Relaxed structures: Ta3NbRu4

The amount of Pt in Ta3NbRu4 was varied, by putting it in place of one Ru atom (site 4 of 4) in cells of 32 and 16 atoms. In each cell the atoms and the lattice relaxed.

Ta3NbRu4 (P4/mmm), relaxed in r2SCAN+SOC:
{"group": "P4/mmm", "cell": {"a": 3.045, "c": 27.316}, "sites": [["Nb", "2h", 0.5, 0.5, 0.3746], ["Ru", "2g", 0, 0, 0.0585], ["Ru", "2g", 0, 0, 0.1901], ["Ru", "2g", 0, 0, 0.3058], ["Ru", "2g", 0, 0, 0.4427], ["Ta", "1c", 0.5, 0.5, 0], ["Ta", "1d", 0.5, 0.5, 0.5], ["Ta", "2h", 0.5, 0.5, 0.1247], ["Ta", "2h", 0.5, 0.5, 0.2492]]}

Ta3NbRu4 (P4/mmm), relaxed in HISS:
{"group": "P4/mmm", "cell": {"a": 3.035, "c": 27.133}, "sites": [["Nb", "2h", 0.5, 0.5, 0.3748], ["Ru", "2g", 0, 0, 0.0574], ["Ru", "2g", 0, 0, 0.1916], ["Ru", "2g", 0, 0, 0.3057], ["Ru", "2g", 0, 0, 0.4434], ["Ta", "1c", 0.5, 0.5, 0], ["Ta", "1d", 0.5, 0.5, 0.5], ["Ta", "2h", 0.5, 0.5, 0.1249], ["Ta", "2h", 0.5, 0.5, 0.2497]]}

Pt substituting for Ru (site 4 of 4) in Ta3NbRu4 (P4/mmm), 6.25% Pt, relaxed in r2SCAN:
32
Lattice="-3.0313 3.0313 0 -3.0313 -3.0313 0 3.0313 0 27.6513" pbc="T T T"
Ru -3.031 0 1.603
Ru 0 0 1.604
Ta -1.516 -1.516 3.405
Ta -1.516 1.516 3.405
Ru -3.031 0 5.2
Ru 0 0 5.206
Ta -1.516 -1.516 6.819
Ta -1.516 1.516 6.819
Ru -3.031 0 8.362
Ru 0 0 8.363
Nb -1.516 -1.516 10.251
Nb -1.516 1.516 10.251
Pt 0 0 12.136
Ru -3.031 0 12.329
Ta -1.516 -1.516 13.935
Ta -1.516 1.516 13.935
Ru -3.031 0 15.527
Ru 0 0 15.501
Nb -1.516 -1.516 17.368
Nb -1.516 1.516 17.368
Ru -3.031 0 19.237
Ru 0 0 19.229
Ta -1.516 -1.516 20.802
Ta -1.516 1.516 20.802
Ru -3.031 0 22.419
Ru 0 0 22.419
Ta -1.516 -1.516 24.22
Ta -1.516 1.516 24.22
Ru -3.031 0 26.028
Ru 0 0 26.03
Ta -1.516 -1.516 27.64
Ta -1.516 1.516 27.64

Pt substituting for Ru (site 4 of 4) in Ta3NbRu4 (P4/mmm), 6.25% Pt, relaxed in PBEsol:
32
Lattice="-3.0098 3.0098 0 -3.0098 -3.0098 0 3.0098 0 27.5578" pbc="T T T"
Ru -3.01 0 1.615
Ru 0 0 1.614
Ta -1.505 -1.505 3.4
Ta -1.505 1.505 3.4
Ru -3.01 0 5.184
Ru 0 0 5.19
Ta -1.505 -1.505 6.806
Ta -1.505 1.505 6.806
Ru -3.01 0 8.369
Ru 0 0 8.366
Nb -1.505 -1.505 10.221
Nb -1.505 1.505 10.221
Pt 0 0 12.069
Ru -3.01 0 12.241
Ta -1.505 -1.505 13.889
Ta -1.505 1.505 13.889
Ru -3.01 0 15.499
Ru 0 0 15.484
Nb -1.505 -1.505 17.306
Nb -1.505 1.505 17.306
Ru -3.01 0 19.141
Ru 0 0 19.13
Ta -1.505 -1.505 20.722
Ta -1.505 1.505 20.722
Ru -3.01 0 22.349
Ru 0 0 22.349
Ta -1.505 -1.505 24.132
Ta -1.505 1.505 24.132
Ru -3.01 0 25.916
Ru 0 0 25.919
Ta -1.505 -1.505 27.546
Ta -1.505 1.505 27.546

Pt substituting for Ru (site 4 of 4) in Ta3NbRu4 (P4/mmm), 6.25% Pt, relaxed in r2SCAN+SOC:
32
Lattice="-3.0309 3.0309 0 -3.0309 -3.0309 0 3.0309 0 27.6523" pbc="T T T"
Ru -3.031 0 1.603
Ru 0 0 1.604
Ta -1.515 -1.515 3.405
Ta -1.515 1.515 3.405
Ru -3.031 0 5.2
Ru 0 0 5.204
Ta -1.515 -1.515 6.819
Ta -1.515 1.515 6.819
Ru -3.031 0 8.362
Ru 0 0 8.362
Nb -1.515 -1.515 10.253
Nb -1.515 1.515 10.253
Pt 0 0 12.139
Ru -3.031 0 12.328
Ta -1.515 -1.515 13.932
Ta -1.515 1.515 13.932
Ru -3.031 0 15.521
Ru 0 0 15.498
Nb -1.515 -1.515 17.368
Nb -1.515 1.515 17.368
Ru -3.031 0 19.243
Ru 0 0 19.233
Ta -1.515 -1.515 20.804
Ta -1.515 1.515 20.804
Ru -3.031 0 22.423
Ru 0 0 22.422
Ta -1.515 -1.515 24.222
Ta -1.515 1.515 24.222
Ru -3.031 0 26.028
Ru 0 0 26.029
Ta -1.515 -1.515 27.642
Ta -1.515 1.515 27.642

Pt substituting for Ru (site 4 of 4) in Ta3NbRu4 (P4/mmm), 12.5% Pt, relaxed in r2SCAN:
16
Lattice="3.0233 0 0 0 3.0233 0 0 0 27.896" pbc="T T T"
Ru 0 0 1.597
Ta 1.512 1.512 3.427
Ru 0 0 5.253
Ta 1.512 1.512 6.853
Ru 0 0 8.416
Nb 1.512 1.512 10.281
Pt 0 0 12.267
Ta 1.512 1.512 14.104
Ru 0 0 15.7
Nb 1.512 1.512 17.556
Ru 0 0 19.434
Ta 1.512 1.512 21.008
Ru 0 0 22.632
Ta 1.512 1.512 24.439
Ru 0 0 26.265
Ta 1.512 1.512 27.883

Pt substituting for Ru (site 4 of 4) in Ta3NbRu4 (P4/mmm), 12.5% Pt, relaxed in PBEsol:
16
Lattice="2.9978 0 0 0 2.9978 0 0 0 27.8644" pbc="T T T"
Ru 0 0 1.614
Ta 1.499 1.499 3.425
Ru 0 0 5.234
Ta 1.499 1.499 6.847
Ru 0 0 8.426
Nb 1.499 1.499 10.264
Pt 0 0 12.22
Ta 1.499 1.499 14.098
Ru 0 0 15.741
Nb 1.499 1.499 17.538
Ru 0 0 19.381
Ta 1.499 1.499 20.977
Ru 0 0 22.614
Ta 1.499 1.499 24.407
Ru 0 0 26.211
Ta 1.499 1.499 27.849

Pt substituting for Ru (site 4 of 4) in Ta3NbRu4 (P4/mmm), 12.5% Pt, relaxed in r2SCAN+SOC:
16
Lattice="3.0257 0 0 0 3.0257 0 0 0 27.8414" pbc="T T T"
Ru 0 0 1.595
Ta 1.513 1.513 3.418
Ru 0 0 5.238
Ta 1.513 1.513 6.84
Ru 0 0 8.397
Nb 1.513 1.513 10.266
Pt 0 0 12.253
Ta 1.513 1.513 14.071
Ru 0 0 15.663
Nb 1.513 1.513 17.52
Ru 0 0 19.399
Ta 1.513 1.513 20.968
Ru 0 0 22.594
Ta 1.513 1.513 24.393
Ru 0 0 26.21
Ta 1.513 1.513 27.828

Pt substituting for Ru (site 4 of 4) in Ta3NbRu4 (P4/mmm), 12.5% Pt, relaxed in HSE06:
16
Lattice="3.0248 0 0 0 3.0248 0 0 0 27.7604" pbc="T T T"
Ru 0 0 1.537
Ta 1.512 1.512 3.409
Ru 0 0 5.268
Ta 1.512 1.512 6.832
Ru 0 0 8.387
Nb 1.512 1.512 10.239
Pt 0 0 12.277
Ta 1.512 1.512 14.031
Ru 0 0 15.522
Nb 1.512 1.512 17.467
Ru 0 0 19.381
Ta 1.512 1.512 20.909
Ru 0 0 22.512
Ta 1.512 1.512 24.314
Ru 0 0 26.142
Ta 1.512 1.512 27.736

Pt substituting for Ru (site 4 of 4) in Ta3NbRu4 (P4/mmm), 12.5% Pt, relaxed in HISS:
16
Lattice="3.0284 0 0 0 3.0284 0 0 0 27.5619" pbc="T T T"
Ru 0 0 1.488
Ta 1.514 1.514 3.377
Ru 0 0 5.231
Ta 1.514 1.514 6.784
Ru 0 0 8.319
Nb 1.514 1.514 10.173
Pt 0 0 12.238
Ta 1.514 1.514 13.925
Ru 0 0 15.377
Nb 1.514 1.514 17.346
Ru 0 0 19.277
Ta 1.514 1.514 20.767
Ru 0 0 22.374
Ta 1.514 1.514 24.142
Ru 0 0 25.935
Ta 1.514 1.514 27.526
